Relaxed structures: InGaPAs

In InGaPAs, every P atom was replaced by N or Sb. Each began in the structure of InGaPAs, and the atoms and the lattice relaxed within its symmetry.

InGaNAs (R3m), relaxed in PBE (VASP):
{"group": "R3m", "cell": {"a": 3.792, "c": 38.01}, "sites": [["As", "3a", 0, 0, 0.2614], ["As", "3a", 0, 0, 0.4911], ["Ga", "3a", 0, 0, 0.6862], ["Ga", "3a", 0, 0, 0.9544], ["In", "3a", 0, 0, 0.1927], ["In", "3a", 0, 0, 0.4206], ["N", "3a", 0, 0, 0.0059], ["N", "3a", 0, 0, 0.7377]]}

InGaSbAs (R3m), relaxed in PBE (VASP):
{"group": "R3m", "cell": {"a": 4.389, "c": 43.137}, "sites": [["As", "3a", 0, 0, 0.252], ["As", "3a", 0, 0, 0.5023], ["Ga", "3a", 0, 0, 0.6852], ["Ga", "3a", 0, 0, 0.9351], ["In", "3a", 0, 0, 0.1897], ["In", "3a", 0, 0, 0.4406], ["Sb", "3a", 0, 0, 0.7473], ["Sb", "3a", 0, 0, 0.9978]]}
